Relaxed structures from a DFT study of Pd on W's site in WSe2 (P63/mmc)

They can include metastable forms and reference structures, such as a clean host or a free molecule. Learned potentials proposed many of the starting structures, and made any amorphous part.

A periodic cell (PdSe36W17, charge -2), relaxed in r2SCAN+rVV10:
54
Lattice="9.9001 0 0 4.95 8.5737 0 0 0 13.1509" pbc="T T T"
Se 4.965 0.913 1.547
Se 3.309 3.849 1.621
Se 9.87 3.813 1.623
Se 6.574 3.866 1.606
Se 11.536 6.649 1.595
Se 8.286 6.669 1.577
Se 1.779 0.97 1.663
Se 8.146 0.997 1.669
Se 4.965 6.741 1.652
Pd 9.904 1.258 3.32
W 3.452 1.947 3.289
W 6.443 1.974 3.288
W 4.945 4.806 3.281
W 8.201 4.817 3.266
W 11.564 4.786 3.272
W 6.737 7.618 3.29
W 9.904 7.595 3.28
W 13.1 7.612 3.288
Se 1.805 0.948 4.941
Se 8.117 0.978 4.928
Se 9.874 3.76 4.876
Se 3.305 3.855 4.942
Se 6.584 3.872 4.949
Se 4.965 6.733 4.924
Se 4.961 0.904 5.024
Se 8.295 6.647 4.981
Se 11.527 6.632 4.964
Se 3.301 1.92 8.2
Se 6.599 1.92 8.2
Se 9.899 1.92 8.193
Se 4.947 4.78 8.193
Se 8.251 4.771 8.189
Se 11.544 4.771 8.187
Se 6.598 7.63 8.197
Se 9.901 7.631 8.2
Se 13.196 7.632 8.196
W 1.655 0.97 9.859
W 4.956 0.971 9.863
W 8.257 0.97 9.859
W 3.3 3.833 9.86
W 6.605 3.833 9.86
W 9.904 3.831 9.861
W 4.954 6.686 9.861
W 8.254 6.677 9.859
W 11.556 6.675 9.861
Se 3.298 1.919 11.524
Se 6.602 1.918 11.524
Se 9.899 1.917 11.524
Se 4.947 4.778 11.527
Se 8.25 4.77 11.532
Se 11.543 4.77 11.534
Se 6.601 7.632 11.522
Se 9.899 7.625 11.521
Se 13.197 7.633 11.524

A periodic cell (PdSe36W17, charge -2, atomic moments summing to 1.7 μB), relaxed in r2SCAN+rVV10:
54
Lattice="9.9001 0 0 4.95 8.5737 0 0 0 13.1509" pbc="T T T"
Se 4.978 0.913 1.494
Se 6.597 3.841 1.628
Se 9.886 3.893 1.603
Se 8.287 6.698 1.579
Se 11.538 6.712 1.569
Se 1.775 0.948 1.658
Se 8.164 1.001 1.675
Se 3.259 3.805 1.657
Se 4.956 6.704 1.658
Pd 9.911 1.272 3.328
W 3.485 1.847 3.288
W 6.42 1.916 3.29
W 4.936 4.77 3.281
W 8.231 4.848 3.263
W 11.514 4.878 3.267
W 6.712 7.583 3.295
W 13.109 7.6 3.292
W 9.916 7.651 3.282
Se 8.13 0.977 4.936
Se 3.251 3.813 4.9
Se 6.608 3.849 4.926
Se 9.892 3.823 4.877
Se 4.954 6.693 4.923
Se 1.805 0.922 4.951
Se 8.302 6.67 4.982
Se 11.527 6.687 4.99
Se 4.972 0.906 5.08
Se 3.301 1.918 8.198
Se 6.599 1.918 8.198
Se 9.899 1.921 8.195
Se 4.947 4.776 8.192
Se 8.252 4.771 8.189
Se 11.543 4.772 8.188
Se 6.598 7.628 8.197
Se 9.899 7.63 8.199
Se 13.198 7.633 8.194
W 1.655 0.969 9.858
W 4.955 0.969 9.861
W 8.257 0.971 9.859
W 3.302 3.83 9.859
W 6.605 3.83 9.86
W 9.903 3.832 9.862
W 4.952 6.684 9.86
W 8.254 6.678 9.86
W 11.556 6.679 9.859
Se 3.298 1.918 11.523
Se 6.6 1.917 11.524
Se 9.9 1.918 11.525
Se 4.947 4.776 11.526
Se 8.25 4.771 11.531
Se 11.546 4.772 11.531
Se 6.598 7.631 11.521
Se 9.901 7.628 11.521
Se 13.198 7.633 11.523

A periodic cell (PdSe36W17), relaxed in r2SCAN+rVV10:
54
Lattice="9.9001 0 0 4.95 8.5737 0 0 0 13.1509" pbc="T T T"
Se 1.782 0.821 1.488
Se 11.522 6.709 1.527
Se 4.99 0.941 1.587
Se 3.277 3.799 1.629
Se 4.949 6.623 1.588
Se 8.319 6.643 1.569
Se 8.309 0.877 1.742
Se 6.655 3.788 1.677
Se 9.96 3.88 1.715
W 3.335 1.857 3.225
W 6.626 7.534 3.185
W 6.568 1.839 3.315
W 4.942 4.749 3.28
W 8.291 4.864 3.327
W 11.606 4.925 3.304
W 13.141 7.451 3.303
W 9.917 7.628 3.276
Pd 9.44 2.203 3.464
Se 1.551 0.988 4.743
Se 3.282 3.763 4.91
Se 6.616 3.806 4.939
Se 4.996 6.657 4.921
Se 8.168 0.825 4.988
Se 4.906 0.945 4.956
Se 9.933 4.031 5.026
Se 8.233 6.753 4.967
Se 11.51 6.717 5.062
Se 3.302 1.898 8.205
Se 6.605 1.897 8.204
Se 9.909 1.898 8.204
Se 4.957 4.753 8.205
Se 8.255 4.759 8.205
Se 11.56 4.756 8.208
Se 6.606 7.618 8.207
Se 9.904 7.619 8.21
Se 13.21 7.613 8.208
W 1.664 0.951 9.871
W 4.961 0.956 9.866
W 8.265 0.953 9.864
W 3.315 3.807 9.867
W 6.614 3.807 9.864
W 9.913 3.809 9.863
W 4.967 6.664 9.866
W 8.259 6.668 9.868
W 11.564 6.668 9.866
Se 3.306 1.898 11.532
Se 6.609 1.897 11.527
Se 9.906 1.9 11.527
Se 4.96 4.752 11.527
Se 8.257 4.754 11.525
Se 11.557 4.756 11.524
Se 6.606 7.613 11.531
Se 9.907 7.617 11.524
Se 13.21 7.615 11.524

A periodic cell (PdSe36W17, atomic moments summing to 1.7 μB), relaxed in r2SCAN+rVV10:
54
Lattice="9.9001 0 0 4.95 8.5737 0 0 0 13.1509" pbc="T T T"
Se 9.878 3.963 1.509
Se 4.963 0.925 1.583
Se 3.31 3.821 1.61
Se 6.582 3.835 1.607
Se 8.267 6.711 1.565
Se 11.562 6.714 1.583
Se 1.719 0.962 1.687
Se 8.223 1.023 1.708
Se 4.958 6.732 1.659
W 8.217 4.833 3.23
W 11.537 4.802 3.206
W 3.392 1.909 3.295
W 6.499 1.94 3.3
W 4.942 4.789 3.278
W 6.699 7.604 3.311
W 9.906 7.604 3.273
W 13.133 7.624 3.309
Pd 9.912 1.355 3.443
Se 9.869 3.737 4.793
Se 3.272 3.839 4.909
Se 6.605 3.858 4.93
Se 11.519 6.618 4.949
Se 4.959 6.695 4.944
Se 1.82 0.888 5.008
Se 4.961 0.909 4.999
Se 8.11 0.934 5.004
Se 8.303 6.639 4.978
Se 3.301 1.917 8.202
Se 6.597 1.917 8.202
Se 9.899 1.917 8.196
Se 4.946 4.774 8.199
Se 8.25 4.77 8.197
Se 11.546 4.77 8.198
Se 6.599 7.627 8.2
Se 9.899 7.629 8.203
Se 13.197 7.629 8.198
W 1.654 0.968 9.858
W 4.955 0.968 9.861
W 8.257 0.968 9.857
W 3.303 3.828 9.861
W 6.605 3.829 9.859
W 9.904 3.827 9.862
W 4.954 6.684 9.86
W 8.254 6.679 9.859
W 11.556 6.68 9.861
Se 3.297 1.914 11.52
Se 6.601 1.915 11.519
Se 9.898 1.914 11.52
Se 4.947 4.775 11.521
Se 8.248 4.771 11.523
Se 11.547 4.771 11.525
Se 6.598 7.63 11.518
Se 9.899 7.627 11.518
Se 13.198 7.632 11.519

A periodic cell (PdSe36W17, charge +2), relaxed in r2SCAN+rVV10:
54
Lattice="9.9001 0 0 4.95 8.5737 0 0 0 13.1509" pbc="T T T"
Se 8.302 6.704 1.501
Se 4.97 0.935 1.581
Se 3.277 3.797 1.644
Se 6.6 3.814 1.616
Se 4.954 6.663 1.612
Se 11.541 6.697 1.579
Se 1.719 0.867 1.666
Se 8.319 0.99 1.735
Se 9.858 3.92 1.657
W 3.369 1.855 3.29
W 6.527 1.931 3.288
Pd 10.085 2.018 3.288
W 4.959 4.767 3.287
W 11.539 4.849 3.284
W 8.141 4.937 3.285
W 6.691 7.438 3.288
W 13.191 7.536 3.285
W 9.896 7.621 3.287
Se 8.32 0.989 4.84
Se 1.717 0.865 4.913
Se 3.276 3.799 4.929
Se 9.86 3.922 4.911
Se 4.97 0.933 4.995
Se 6.602 3.815 4.958
Se 4.953 6.661 4.961
Se 11.542 6.695 4.992
Se 8.304 6.699 5.072
Se 3.306 1.909 8.201
Se 6.612 1.909 8.2
Se 9.909 1.91 8.201
Se 4.955 4.765 8.204
Se 8.257 4.766 8.204
Se 11.559 4.768 8.201
Se 6.607 7.627 8.206
Se 9.912 7.629 8.209
Se 13.208 7.628 8.2
W 1.662 0.964 9.864
W 4.965 0.966 9.861
W 8.265 0.963 9.863
W 3.311 3.818 9.863
W 6.612 3.817 9.864
W 9.915 3.818 9.861
W 4.96 6.678 9.862
W 8.262 6.678 9.863
W 11.568 6.677 9.864
Se 3.309 1.91 11.525
Se 6.61 1.908 11.525
Se 9.909 1.91 11.524
Se 4.955 4.766 11.522
Se 8.259 4.766 11.519
Se 11.557 4.766 11.524
Se 6.606 7.625 11.521
Se 9.913 7.627 11.517
Se 13.209 7.628 11.525

A periodic cell (PdSe36W17, charge -4), relaxed in r2SCAN+rVV10:
54
Lattice="9.9001 0 0 4.95 8.5737 0 0 0 13.1509" pbc="T T T"
Se 4.978 0.907 1.476
Se 6.596 3.833 1.631
Se 9.889 3.852 1.641
Se 8.29 6.678 1.566
Se 11.517 6.693 1.555
Se 1.779 0.931 1.665
Se 8.139 0.965 1.677
Se 3.258 3.795 1.661
Se 4.955 6.685 1.656
Pd 9.9 1.178 3.322
W 3.494 1.835 3.288
W 6.404 1.903 3.293
W 4.935 4.763 3.286
W 8.249 4.853 3.267
W 11.516 4.886 3.276
W 6.729 7.548 3.296
W 13.077 7.548 3.296
W 9.902 7.643 3.285
Se 1.8 0.91 4.937
Se 8.116 0.95 4.932
Se 3.251 3.799 4.907
Se 6.612 3.84 4.924
Se 9.892 3.795 4.871
Se 4.956 6.676 4.933
Se 8.301 6.657 5.001
Se 11.506 6.679 5.016
Se 4.972 0.903 5.099
Se 3.3 1.911 8.196
Se 6.597 1.9 8.19
Se 9.903 1.911 8.204
Se 4.95 4.756 8.186
Se 8.245 4.76 8.183
Se 11.541 4.76 8.178
Se 6.595 7.605 8.193
Se 9.902 7.611 8.197
Se 13.199 7.622 8.196
W 1.666 0.944 9.859
W 4.953 0.957 9.862
W 8.245 0.967 9.863
W 3.296 3.825 9.864
W 6.601 3.807 9.864
W 9.9 3.836 9.865
W 4.955 6.662 9.865
W 8.248 6.662 9.865
W 11.556 6.654 9.864
Se 3.3 1.91 11.531
Se 6.591 1.904 11.542
Se 9.906 1.909 11.521
Se 4.948 4.76 11.543
Se 8.243 4.762 11.545
Se 11.541 4.762 11.548
Se 6.597 7.615 11.534
Se 9.903 7.615 11.533
Se 13.197 7.627 11.529

A periodic cell (PdSe36W17, charge -3, atomic moments summing to 0.9 μB), relaxed in r2SCAN+rVV10:
54
Lattice="9.9001 0 0 4.95 8.5737 0 0 0 13.1509" pbc="T T T"
Se 4.975 0.91 1.517
Se 3.282 3.824 1.642
Se 9.884 3.842 1.631
Se 6.584 3.852 1.614
Se 8.29 6.671 1.575
Se 11.532 6.678 1.57
Se 1.783 0.948 1.656
Se 8.149 0.986 1.67
Se 4.961 6.713 1.653
Pd 9.903 1.226 3.314
W 3.472 1.891 3.287
W 6.431 1.945 3.289
W 4.941 4.785 3.282
W 8.221 4.829 3.268
W 11.536 4.85 3.275
W 6.733 7.582 3.291
W 9.91 7.617 3.282
W 13.093 7.584 3.29
Se 1.804 0.929 4.939
Se 8.124 0.972 4.928
Se 3.277 3.828 4.921
Se 9.889 3.79 4.878
Se 6.594 3.859 4.941
Se 4.961 6.704 4.927
Se 8.299 6.653 4.987
Se 11.525 6.664 4.995
Se 4.97 0.904 5.054
Se 3.302 1.916 8.197
Se 6.599 1.91 8.196
Se 9.902 1.917 8.195
Se 4.949 4.772 8.188
Se 8.25 4.766 8.185
Se 11.543 4.766 8.182
Se 6.598 7.62 8.195
Se 9.902 7.624 8.196
Se 13.197 7.629 8.193
W 1.66 0.96 9.858
W 4.955 0.965 9.862
W 8.255 0.968 9.86
W 3.3 3.83 9.86
W 6.605 3.822 9.861
W 9.902 3.832 9.862
W 4.952 6.678 9.861
W 8.253 6.669 9.861
W 11.557 6.667 9.861
Se 3.3 1.915 11.526
Se 6.6 1.911 11.53
Se 9.904 1.914 11.524
Se 4.949 4.771 11.533
Se 8.247 4.766 11.537
Se 11.544 4.767 11.538
Se 6.599 7.625 11.525
Se 9.902 7.622 11.526
Se 13.197 7.63 11.526

A periodic cell (PdSe36W17, charge -1, atomic moments summing to 0.9 μB), relaxed in r2SCAN+rVV10:
54
Lattice="9.9001 0 0 4.95 8.5737 0 0 0 13.1509" pbc="T T T"
Se 4.968 0.911 1.539
Se 9.866 3.939 1.506
Se 3.296 3.814 1.626
Se 6.56 3.843 1.594
Se 8.265 6.715 1.575
Se 11.553 6.703 1.58
Se 1.736 0.984 1.715
Se 8.21 1.042 1.739
Se 4.958 6.742 1.672
W 8.195 4.812 3.209
W 11.537 4.813 3.223
W 3.46 1.899 3.304
W 6.434 1.95 3.302
W 4.937 4.786 3.278
W 6.717 7.61 3.319
W 9.912 7.614 3.276
W 13.11 7.619 3.311
Pd 9.918 1.307 3.452
Se 9.882 3.693 4.76
Se 3.268 3.838 4.913
Se 6.599 3.867 4.929
Se 4.955 6.701 4.938
Se 1.853 0.889 5.014
Se 8.087 0.946 4.983
Se 8.311 6.611 4.965
Se 11.516 6.621 4.959
Se 4.966 0.89 5.051
Se 3.302 1.918 8.207
Se 6.598 1.919 8.207
Se 9.899 1.92 8.2
Se 4.947 4.777 8.201
Se 8.251 4.77 8.202
Se 11.544 4.77 8.201
Se 6.598 7.627 8.203
Se 9.9 7.629 8.208
Se 13.196 7.631 8.201
W 1.653 0.969 9.862
W 4.956 0.968 9.868
W 8.258 0.969 9.863
W 3.303 3.829 9.865
W 6.604 3.832 9.866
W 9.904 3.828 9.869
W 4.952 6.685 9.865
W 8.254 6.679 9.866
W 11.556 6.678 9.867
Se 3.296 1.915 11.526
Se 6.602 1.916 11.526
Se 9.899 1.915 11.527
Se 4.946 4.778 11.529
Se 8.248 4.772 11.534
Se 11.547 4.771 11.534
Se 6.597 7.632 11.525
Se 9.9 7.625 11.525
Se 13.198 7.633 11.527

A periodic cell (PdSe36W17, charge -1, atomic moments summing to 2.6 μB), relaxed in r2SCAN+rVV10:
54
Lattice="9.9001 0 0 4.95 8.5737 0 0 0 13.1509" pbc="T T T"
Se 4.968 0.928 1.561
Se 3.276 3.812 1.641
Se 6.609 3.832 1.635
Se 9.889 3.928 1.57
Se 4.954 6.695 1.65
Se 8.274 6.707 1.575
Se 11.548 6.722 1.572
Se 1.736 0.94 1.65
Se 8.197 0.99 1.661
W 11.514 4.861 3.248
W 3.398 1.868 3.289
W 6.5 1.911 3.291
W 4.94 4.776 3.282
W 8.256 4.857 3.261
W 6.683 7.582 3.298
W 9.908 7.629 3.279
W 13.132 7.598 3.298
Pd 9.906 1.313 3.357
Se 3.257 3.821 4.904
Se 6.62 3.842 4.921
Se 9.884 3.819 4.861
Se 4.954 6.678 4.938
Se 1.784 0.906 4.981
Se 4.966 0.921 5.014
Se 8.146 0.949 4.974
Se 8.291 6.678 4.983
Se 11.526 6.675 4.981
Se 3.3 1.917 8.2
Se 6.599 1.917 8.2
Se 9.899 1.919 8.196
Se 4.947 4.774 8.196
Se 8.251 4.771 8.193
Se 11.544 4.771 8.193
Se 6.598 7.628 8.199
Se 9.899 7.63 8.201
Se 13.199 7.631 8.197
W 1.654 0.969 9.859
W 4.955 0.969 9.86
W 8.258 0.97 9.859
W 3.303 3.829 9.86
W 6.605 3.829 9.859
W 9.904 3.83 9.861
W 4.953 6.682 9.86
W 8.254 6.679 9.86
W 11.556 6.68 9.86
Se 3.298 1.916 11.521
Se 6.601 1.916 11.521
Se 9.899 1.917 11.523
Se 4.947 4.774 11.523
Se 8.249 4.771 11.526
Se 11.546 4.773 11.527
Se 6.598 7.63 11.52
Se 9.899 7.629 11.519
Se 13.199 7.632 11.521

A periodic cell (PdSe36W17, charge +1, atomic moments summing to 0.9 μB), relaxed in r2SCAN+rVV10:
54
Lattice="9.9001 0 0 4.95 8.5737 0 0 0 13.1509" pbc="T T T"
Se 9.859 4.015 1.473
Se 4.971 0.933 1.604
Se 3.264 3.791 1.62
Se 6.553 3.832 1.592
Se 8.257 6.72 1.562
Se 11.581 6.739 1.586
Se 1.719 0.919 1.672
Se 8.289 1.061 1.732
Se 4.952 6.716 1.661
W 8.19 4.828 3.21
W 11.481 4.812 3.196
W 3.341 1.853 3.303
W 6.526 1.951 3.301
W 4.919 4.769 3.279
W 6.691 7.584 3.327
W 9.917 7.607 3.274
W 13.16 7.639 3.314
Pd 9.997 1.431 3.492
Se 9.861 3.752 4.789
Se 3.227 3.81 4.899
Se 6.583 3.852 4.932
Se 11.533 6.632 4.948
Se 4.979 0.916 4.988
Se 8.158 0.948 5.011
Se 8.31 6.616 4.98
Se 4.946 6.667 4.957
Se 1.845 0.827 5.071
Se 3.301 1.915 8.207
Se 6.596 1.916 8.206
Se 9.9 1.916 8.199
Se 4.944 4.772 8.204
Se 8.249 4.769 8.201
Se 11.545 4.77 8.201
Se 6.598 7.623 8.206
Se 9.899 7.629 8.206
Se 13.197 7.628 8.201
W 1.651 0.965 9.862
W 4.953 0.965 9.866
W 8.255 0.967 9.861
W 3.3 3.825 9.866
W 6.6 3.826 9.864
W 9.902 3.824 9.866
W 4.949 6.682 9.866
W 8.252 6.678 9.864
W 11.554 6.68 9.864
Se 3.296 1.911 11.526
Se 6.601 1.913 11.525
Se 9.898 1.913 11.525
Se 4.944 4.774 11.526
Se 8.245 4.771 11.523
Se 11.547 4.773 11.527
Se 6.596 7.63 11.524
Se 9.899 7.627 11.523
Se 13.197 7.633 11.526

A periodic cell (PdSe36W17, charge +1, atomic moments summing to 2.5 μB), relaxed in r2SCAN+rVV10:
54
Lattice="9.9001 0 0 4.95 8.5737 0 0 0 13.1509" pbc="T T T"
Se 1.753 0.929 1.633
Se 4.954 0.916 1.581
Se 8.166 0.964 1.637
Se 3.305 3.83 1.622
Se 6.584 3.839 1.615
Se 4.96 6.715 1.633
Se 8.281 6.676 1.563
Se 11.537 6.666 1.59
Se 9.876 3.812 1.683
Pd 9.901 1.522 3.291
W 3.381 1.917 3.284
W 6.503 1.934 3.285
W 4.944 4.79 3.283
W 8.193 4.841 3.28
W 11.57 4.807 3.279
W 6.688 7.592 3.283
W 9.899 7.594 3.282
W 13.142 7.614 3.282
Se 1.759 0.923 4.939
Se 8.162 0.959 4.933
Se 3.303 3.831 4.942
Se 6.586 3.839 4.949
Se 9.878 3.8 4.87
Se 4.96 6.713 4.933
Se 4.952 0.913 4.986
Se 8.284 6.671 5
Se 11.537 6.663 4.973
Se 3.299 1.912 8.212
Se 6.598 1.912 8.212
Se 9.899 1.91 8.21
Se 4.948 4.772 8.211
Se 8.25 4.767 8.209
Se 11.547 4.767 8.208
Se 6.599 7.627 8.211
Se 9.899 7.628 8.213
Se 13.198 7.627 8.21
W 1.655 0.965 9.87
W 4.955 0.966 9.87
W 8.256 0.965 9.87
W 3.304 3.825 9.87
W 6.605 3.824 9.869
W 9.905 3.822 9.868
W 4.954 6.683 9.87
W 8.255 6.678 9.869
W 11.556 6.678 9.869
Se 3.298 1.912 11.528
Se 6.599 1.912 11.528
Se 9.898 1.911 11.528
Se 4.948 4.771 11.528
Se 8.25 4.768 11.529
Se 11.545 4.767 11.53
Se 6.6 7.627 11.528
Se 9.899 7.625 11.526
Se 13.196 7.628 11.529

A periodic cell (PdSe36W17, charge +1, atomic moments summing to 0.7 μB), relaxed in r2SCAN+rVV10:
54
Lattice="9.9001 0 0 4.95 8.5737 0 0 0 13.1509" pbc="T T T"
Se 8.253 6.667 1.515
Se 4.91 0.909 1.588
Se 8.2 0.909 1.632
Se 6.562 3.785 1.613
Se 4.916 6.629 1.607
Se 11.492 6.643 1.586
Se 1.647 0.837 1.673
Se 3.23 3.764 1.652
Se 9.805 3.863 1.671
W 3.312 1.817 3.296
W 6.502 1.889 3.261
W 4.918 4.734 3.281
W 11.484 4.809 3.297
W 8.108 4.899 3.288
W 6.647 7.415 3.288
W 13.149 7.522 3.255
W 9.852 7.588 3.283
Pd 10.25 2.104 3.361
Se 8.307 0.973 4.777
Se 3.246 3.772 4.93
Se 6.562 3.772 4.943
Se 4.902 6.637 4.944
Se 1.705 0.818 4.958
Se 4.948 0.912 4.972
Se 9.821 3.925 4.963
Se 11.521 6.679 4.972
Se 8.257 6.669 5.061
Se 3.306 1.897 8.201
Se 6.609 1.896 8.2
Se 9.907 1.897 8.199
Se 4.954 4.753 8.203
Se 8.254 4.754 8.206
Se 11.557 4.756 8.2
Se 6.604 7.613 8.207
Se 9.909 7.616 8.207
Se 13.206 7.616 8.2
W 1.66 0.951 9.864
W 4.962 0.953 9.863
W 8.263 0.951 9.864
W 3.309 3.806 9.863
W 6.609 3.805 9.864
W 9.912 3.806 9.862
W 4.958 6.665 9.864
W 8.26 6.665 9.865
W 11.565 6.664 9.864
Se 3.306 1.897 11.526
Se 6.608 1.896 11.526
Se 9.908 1.899 11.526
Se 4.953 4.753 11.524
Se 8.257 4.753 11.522
Se 11.555 4.754 11.525
Se 6.604 7.614 11.523
Se 9.91 7.614 11.52
Se 13.207 7.615 11.526

A periodic cell (PdSe36W17, charge +1, atomic moments summing to 0.9 μB), relaxed in r2SCAN+rVV10:
54
Lattice="9.9001 0 0 4.95 8.5737 0 0 0 13.1509" pbc="T T T"
Se 1.829 0.814 1.501
Se 4.974 0.904 1.581
Se 8.147 0.916 1.554
Se 8.308 6.604 1.599
Se 11.53 6.623 1.622
Se 4.951 6.653 1.614
Se 3.244 3.801 1.668
Se 6.605 3.834 1.651
Se 9.878 3.741 1.789
Pd 9.959 1.411 3.093
W 6.687 7.572 3.244
W 3.356 1.853 3.265
W 6.527 1.922 3.272
W 4.927 4.758 3.294
W 9.912 7.599 3.3
W 13.157 7.621 3.259
W 8.215 4.821 3.378
W 11.492 4.808 3.371
Se 1.71 0.924 4.889
Se 8.267 1.022 4.855
Se 4.955 6.7 4.914
Se 4.965 0.922 4.972
Se 3.277 3.781 4.952
Se 6.567 3.814 4.979
Se 8.253 6.722 5.014
Se 11.577 6.723 4.987
Se 9.872 4.005 5.103
Se 3.314 1.905 8.203
Se 6.618 1.907 8.204
Se 9.917 1.907 8.204
Se 4.965 4.769 8.203
Se 8.263 4.766 8.204
Se 11.567 4.767 8.201
Se 6.614 7.625 8.207
Se 9.917 7.623 8.205
Se 13.218 7.627 8.204
W 1.67 0.96 9.868
W 4.971 0.959 9.863
W 8.273 0.961 9.867
W 3.321 3.819 9.862
W 6.619 3.82 9.864
W 9.921 3.819 9.861
W 4.969 6.677 9.866
W 8.271 6.673 9.864
W 11.572 6.674 9.863
Se 3.319 1.911 11.523
Se 6.614 1.911 11.522
Se 9.917 1.911 11.529
Se 4.963 4.765 11.526
Se 8.268 4.763 11.525
Se 11.565 4.764 11.525
Se 6.617 7.62 11.525
Se 9.918 7.621 11.522
Se 13.213 7.622 11.526

A periodic cell (PdSe36W17), relaxed in r2SCAN+rVV10:
54
Lattice="9.9001 0 0 4.95 8.5737 0 0 0 13.1509" pbc="T T T"
Se 1.874 0.835 1.462
Se 4.996 0.927 1.533
Se 8.158 0.994 1.563
Se 3.216 3.82 1.637
Se 6.554 3.88 1.604
Se 8.313 6.611 1.57
Se 4.934 6.698 1.596
Se 11.535 6.657 1.584
Se 9.855 3.748 1.764
Pd 10.023 1.4 3.071
W 3.375 1.857 3.233
W 6.493 1.998 3.248
W 6.71 7.6 3.209
W 13.14 7.658 3.232
W 4.904 4.788 3.262
W 8.147 4.815 3.337
W 11.465 4.832 3.319
W 9.921 7.622 3.263
Se 8.286 1.098 4.794
Se 1.748 0.924 4.867
Se 3.24 3.796 4.902
Se 4.946 6.743 4.87
Se 4.975 0.937 4.958
Se 6.515 3.864 4.965
Se 8.259 6.723 4.967
Se 11.569 6.734 4.952
Se 9.838 3.999 5.054
Se 3.302 1.905 8.167
Se 6.604 1.907 8.166
Se 9.905 1.904 8.165
Se 4.946 4.768 8.166
Se 8.249 4.763 8.165
Se 11.552 4.764 8.163
Se 6.601 7.621 8.169
Se 9.905 7.621 8.168
Se 13.202 7.625 8.165
W 1.657 0.957 9.832
W 4.958 0.957 9.828
W 8.259 0.959 9.83
W 3.303 3.817 9.828
W 6.603 3.819 9.829
W 9.907 3.816 9.825
W 4.953 6.674 9.829
W 8.257 6.669 9.827
W 11.559 6.67 9.829
Se 3.306 1.908 11.488
Se 6.603 1.908 11.488
Se 9.904 1.907 11.494
Se 4.947 4.765 11.492
Se 8.254 4.759 11.491
Se 11.548 4.761 11.493
Se 6.603 7.615 11.488
Se 9.904 7.618 11.487
Se 13.2 7.622 11.492

A periodic cell (PdSe36W17), relaxed in r2SCAN+rVV10:
54
Lattice="9.9001 0 0 4.95 8.5737 0 0 0 13.1509" pbc="T T T"
Se 1.841 0.788 1.573
Se 4.984 0.858 1.585
Se 6.54 3.809 1.639
Se 8.296 6.579 1.603
Se 11.544 6.616 1.629
Se 8.185 0.968 1.669
Se 3.219 3.745 1.679
Se 9.844 3.764 1.707
Se 4.938 6.645 1.663
Pd 10.018 1.322 3.239
W 3.377 1.79 3.299
W 6.478 1.927 3.304
W 4.897 4.718 3.307
W 8.137 4.752 3.336
W 11.46 4.759 3.327
W 6.71 7.525 3.288
W 9.914 7.553 3.308
W 13.14 7.594 3.297
Se 8.233 1.001 4.889
Se 3.23 3.736 4.94
Se 4.942 6.664 4.934
Se 1.795 0.822 4.974
Se 4.979 0.857 5.019
Se 6.524 3.802 4.996
Se 9.838 3.854 5.009
Se 8.277 6.62 5.017
Se 11.556 6.64 4.989
Se 3.296 1.909 8.223
Se 6.595 1.912 8.223
Se 9.896 1.91 8.22
Se 4.939 4.771 8.22
Se 8.244 4.766 8.218
Se 11.541 4.767 8.216
Se 6.594 7.623 8.223
Se 9.897 7.624 8.224
Se 13.193 7.627 8.22
W 1.651 0.962 9.883
W 4.953 0.963 9.882
W 8.253 0.964 9.882
W 3.297 3.822 9.88
W 6.598 3.825 9.881
W 9.9 3.822 9.88
W 4.947 6.68 9.882
W 8.251 6.674 9.88
W 11.553 6.675 9.882
Se 3.296 1.91 11.541
Se 6.596 1.912 11.54
Se 9.896 1.91 11.543
Se 4.939 4.769 11.541
Se 8.245 4.764 11.542
Se 11.542 4.765 11.544
Se 6.595 7.621 11.54
Se 9.896 7.621 11.539
Se 13.192 7.626 11.543

A periodic cell (PdSe36W17, charge -1, atomic moments summing to 0.8 μB), relaxed in r2SCAN+rVV10:
54
Lattice="9.9001 0 0 4.95 8.5737 0 0 0 13.1509" pbc="T T T"
Se 4.97 0.907 1.535
Se 3.287 3.825 1.636
Se 6.577 3.853 1.61
Se 9.871 3.866 1.599
Se 8.283 6.679 1.58
Se 11.542 6.673 1.594
Se 1.783 0.948 1.653
Se 8.168 1.012 1.676
Se 4.958 6.732 1.657
Pd 9.921 1.304 3.329
W 3.457 1.902 3.29
W 6.443 1.952 3.289
W 4.939 4.787 3.281
W 8.194 4.817 3.264
W 11.536 4.809 3.268
W 6.724 7.612 3.293
W 9.91 7.613 3.281
W 13.112 7.628 3.29
Se 8.134 0.985 4.932
Se 3.281 3.832 4.923
Se 9.878 3.796 4.883
Se 6.586 3.86 4.945
Se 4.957 6.72 4.921
Se 1.815 0.922 4.959
Se 4.967 0.899 5.039
Se 8.296 6.651 4.981
Se 11.532 6.65 4.964
Se 3.3 1.917 8.201
Se 6.598 1.919 8.201
Se 9.899 1.918 8.196
Se 4.946 4.778 8.196
Se 8.251 4.771 8.194
Se 11.544 4.771 8.193
Se 6.598 7.629 8.199
Se 9.9 7.63 8.201
Se 13.197 7.632 8.197
W 1.654 0.969 9.859
W 4.955 0.969 9.862
W 8.257 0.969 9.859
W 3.302 3.829 9.859
W 6.604 3.832 9.86
W 9.904 3.828 9.861
W 4.952 6.686 9.86
W 8.254 6.679 9.859
W 11.556 6.678 9.86
Se 3.297 1.916 11.521
Se 6.6 1.917 11.52
Se 9.899 1.916 11.522
Se 4.946 4.777 11.522
Se 8.25 4.771 11.527
Se 11.546 4.77 11.527
Se 6.599 7.631 11.52
Se 9.9 7.626 11.519
Se 13.197 7.632 11.522
